Relaxed structures: InGaTe2

One point defect at a time was put into InGaTe2: Te-on-In antisite; Ga-on-Te antisite. The perfect cell has 28 atoms. Its lattice was held, and the atoms relaxed.

A neutral Te-on-In antisite in InGaTe2 (R-3m), 28-atom cell, relaxed in r2SCAN (VASP):
{"group": "R-3", "cell": {"a": 11.304, "c": 21.076}, "sites": [["Ga", "3b", 0, 0, 0.5], ["Ga", "18f", 0.0474, 0.8069, 0.1679], ["In", "18f", 0.0482, 0.8098, 0.6675], ["Te", "3a", 0, 0, 0], ["Te", "6c", 0, 0, 0.2461], ["Te", "18f", 0.0466, 0.8093, 0.4189], ["Te", "18f", 0.047, 0.804, 0.9108]]}

A neutral Te-on-In antisite in InGaTe2 (R-3m), 28-atom cell, relaxed in PBEsol (VASP):
{"group": "R-3", "cell": {"a": 11.159, "c": 20.867}, "sites": [["Ga", "3a", 0, 0, 0], ["Ga", "18f", 0.0479, 0.2401, 0.6675], ["In", "18f", 0.0483, 0.2385, 0.1675], ["Te", "3b", 0, 0, 0.5], ["Te", "6c", 0, 0, 0.2548], ["Te", "18f", 0.0469, 0.2416, 0.4101], ["Te", "18f", 0.047, 0.2371, 0.92]]}

A neutral Ga-on-Te antisite in InGaTe2 (R-3m), 28-atom cell, relaxed in r2SCAN (VASP):
{"group": "R3", "cell": {"a": 11.304, "c": 21.076}, "sites": [["Ga", "3a", 0, 0, 0.3135], ["Ga", "3a", 0, 0, 0.5742], ["Ga", "9b", 0.0408, 0.8191, 0.2425], ["Ga", "9b", 0.1461, 0.4273, 0.5717], ["In", "3a", 0, 0, 0.0729], ["In", "9b", 0.049, 0.8088, 0.7381], ["In", "9b", 0.1545, 0.4479, 0.0678], ["Te", "3a", 0, 0, 0.8231], ["Te", "9b", 0.0389, 0.7972, 0.4955], ["Te", "9b", 0.0463, 0.8098, 0.9856], ["Te", "9b", 0.1326, 0.4253, 0.8207], ["Te", "9b", 0.1455, 0.4318, 0.3169]]}

A neutral Ga-on-Te antisite in InGaTe2 (R-3m), 28-atom cell, relaxed in PBEsol (VASP):
{"group": "R3", "cell": {"a": 11.159, "c": 20.867}, "sites": [["Ga", "3a", 0, 0, 0.4269], ["Ga", "3a", 0, 0, 0.6882], ["Ga", "9b", 0.051, 0.239, 0.0947], ["Ga", "9b", 0.1522, 0.7061, 0.4247], ["In", "3a", 0, 0, 0.927], ["In", "9b", 0.0387, 0.2165, 0.5989], ["In", "9b", 0.1428, 0.7159, 0.9287], ["Te", "3a", 0, 0, 0.1749], ["Te", "9b", 0.04, 0.2418, 0.8446], ["Te", "9b", 0.0472, 0.236, 0.3507], ["Te", "9b", 0.1312, 0.7058, 0.1702], ["Te", "9b", 0.1437, 0.7139, 0.6819]]}
